Relaxed structures: CuO2

Sheets with different numbers of (0001) layers were taken from layered CuO2, stacked as in the bulk. Each sheet stands free in vacuum, and its atoms and in-plane lattice relaxed.

A sheet of CuO2 (R-3m), 1 layer, relaxed in r2SCAN+D3(BJ) (VASP):
3
Lattice="2.8919 0 0 -1.4459 2.5044 0 0 0 14.883" pbc="T T F"
O 1.446 0.835 6.512
Cu 0 0 7.441
O 0 1.67 8.371

A sheet of CuO2 (R-3m), 1 layer, relaxed in rev-vdW-DF2 (VASP):
3
Lattice="2.9255 0 0 -1.4627 2.5335 0 0 0 14.883" pbc="T T F"
O 1.463 0.845 6.509
Cu 0 0 7.441
O 0 1.689 8.374

A sheet of CuO2 (R-3m), 2 layers, relaxed in r2SCAN+D3(BJ) (VASP):
6
Lattice="2.8941 0 0 -1.447 2.5063 0 0 0 18.8792" pbc="T T F"
O 1.447 0.835 6.524
Cu 0 0 7.453
O 0 1.671 8.401
O 0 0 10.479
Cu 0 1.671 11.426
O 1.447 0.835 12.355

A sheet of CuO2 (R-3m), 2 layers, relaxed in rev-vdW-DF2 (VASP):
6
Lattice="2.9283 0 0 -1.4642 2.536 0 0 0 18.8792" pbc="T T F"
O 1.464 0.845 6.519
Cu 0 0 7.452
O 0 1.691 8.405
O 0 0 10.475
Cu 0 1.691 11.428
O 1.464 0.845 12.36

A sheet of CuO2 (R-3m), 4 layers, relaxed in r2SCAN+D3(BJ) (VASP):
12
Lattice="2.8971 0 0 -1.4486 2.509 0 0 0 26.8718" pbc="T T F"
O 1.449 0.836 6.5
Cu 0 0 7.427
O 0 1.673 8.367
O 0 0 10.493
Cu 0 1.673 11.435
O 1.449 0.836 12.373
O 0 1.673 14.499
Cu 1.449 0.836 15.437
O 0 0 16.378
O 1.449 0.836 18.505
Cu 0 0 19.445
O 0 1.673 20.372

A sheet of CuO2 (R-3m), 4 layers, relaxed in rev-vdW-DF2 (VASP):
12
Lattice="2.9322 0 0 -1.4661 2.5394 0 0 0 26.8718" pbc="T T F"
O 1.466 0.846 6.495
Cu 0 0 7.425
O 0 1.693 8.37
O 0 0 10.485
Cu 0 1.693 11.432
O 1.466 0.846 12.376
O 0 1.693 14.495
Cu 1.466 0.846 15.44
O 0 0 16.387
O 1.466 0.846 18.502
Cu 0 0 19.447
O 0 1.693 20.377
